Li2BeSiTe4 (I-4)

The starting structure is a calculated one from the Alexandria database (agm004786105).

Method
Our DFT code relaxed the cell in r2SCAN, with our DFT code's soft PAW datasets, plane waves to 500 eV, Gaussian smearing of 0.02 eV. A copy was also relaxed with the hybrid HSE06 (VASP), PBEsol (our DFT code) and the machine-learned potential PET-OMat-S.

Computing times, on virtual CPUs of a shared AMD EPYC server
Method | k-points | One run
r2SCAN (our DFT code) | 6×6×6 | 80 s on 1 CPU
PBEsol (our DFT code) | 6×6×6 | 53 s on 1 CPU
r2SCAN+D3(BJ)-ATM (our DFT code) | 6×6×6 | 41 s on 1 CPU
HISS (our DFT code) | 3×3×3 | 58 s on 1 CPU
HSE06 (VASP) | 3×3×3 | not given
PET-OMat-S | n/a | under 1 s on 1 CPU
One run is the wall time to compute the 8-atom cell from scratch, at fixed geometry with those k-points, plus any analysis of its bands, orbitals and charges, which differs between methods. Semilocal runs correct the energies, forces and stresses of HISS (our DFT code) and HSE06 (VASP) for a coarse k-mesh, and a single run's time leaves them out.

Spin-orbit coupling is left out of the properties listed below, though the crystal holds Te. The HSE06 k-mesh is coarse, which can put its gap about 0.05 eV off.

Properties
Property | Method and value
Band gap (eV) | r2SCAN gives 1.80, HSE06 gives 2.23, PBEsol gives 1.37
Formation energy (eV/atom) | r2SCAN gives −0.611, HSE06 gives −0.612, PBEsol gives −0.478, PET-OMat-S gives −0.519
Volume per atom (Å³) | r2SCAN gives 27.56, HSE06 gives 27.25, PBEsol gives 26.77, PET-OMat-S gives 27.89
Mean static permittivity | r2SCAN gives 8.2, PBEsol gives 9.0
Bulk modulus (GPa) | PBEsol gives 33, PET-OMat-S gives 30
Harmonic-mean electron mass (m_e) | r2SCAN gives 0.619, HSE06 gives 0.593, PBEsol gives 0.559

In r2SCAN the gap is indirect; the valence edge is mainly Te p; the conduction edge is mainly Te p and Si s.

Stability
At 0 K, r2SCAN finds no imaginary vibration at the zone centre.

Structure
The crystal is tetragonal (I-4). Its primitive cell in POSCAR format:
Li2BeSiTe4
1.0
-3.1566 3.1566 5.5324
3.1566 -3.1566 5.5324
3.1566 3.1566 -5.5324
Li Be Si Te
2 1 1 4
Direct
0 0 0
0.25 0.75 0.5
0.5 0.5 0
0.75 0.25 0.5
0.4069 0.8684 0.0359
0.1316 0.1675 0.5386
0.8325 0.3711 0.9641
0.6289 0.5931 0.4614

Li has 4 Te at 2.75 to 2.80 Å; Be has 4 Te at 2.45 Å; Si has 4 Te at 2.53 Å.